Relaxed structures: VFe2Co

Films of VFe2Co with (110) faces were cut to different thicknesses. Each has the bulk's composition, and bare surfaces. The in-plane lattice was held at the bulk's, and all atoms relaxed.

The (110) surface of VFe2Co (P4/mmm), 4.0 Å film, spin-polarized, relaxed in PBEsol (doubtful):
8
Lattice="5.4374 0 0 0 4.0495 0 0 0 15.0244" pbc="T T F"
V 2.719 0 6.507
Co 0 0 6.598
Fe 1.372 2.025 6.585
Fe 4.065 2.025 6.585
Fe 1.372 0 8.44
Fe 4.065 0 8.44
Co 0 2.025 8.427
V 2.719 2.025 8.517

The (110) surface of VFe2Co (P4/mmm), 6.1 Å film, spin-polarized, relaxed in PBEsol (doubtful):
12
Lattice="5.4374 0 0 0 4.0495 0 0 0 17.0489" pbc="T T F"
V 2.719 0 6.475
Co 0 0 6.621
Fe 1.351 2.025 6.552
Fe 4.086 2.025 6.552
Fe 1.391 0 8.524
Fe 4.047 0 8.524
Co 0 2.025 8.524
V 2.719 2.025 8.524
Co 0 0 10.427
Fe 1.351 2.025 10.497
Fe 4.086 2.025 10.497
V 2.719 0 10.574

The (110) surface of VFe2Co (P4/mmm), 8.1 Å film, spin-polarized, relaxed in PBEsol (doubtful):
16
Lattice="5.4374 0 0 0 4.0495 0 0 0 19.0733" pbc="T T F"
V 2.719 0 6.447
Co 0 0 6.599
Fe 1.344 2.025 6.571
Fe 4.094 2.025 6.571
Fe 1.384 0 8.499
Fe 4.053 0 8.499
V 2.719 2.025 8.493
Co 0 2.025 8.574
Co 0 0 10.499
V 2.719 0 10.58
Fe 1.384 2.025 10.574
Fe 4.053 2.025 10.574
Fe 1.344 0 12.502
Fe 4.094 0 12.502
Co 0 2.025 12.474
V 2.719 2.025 12.626
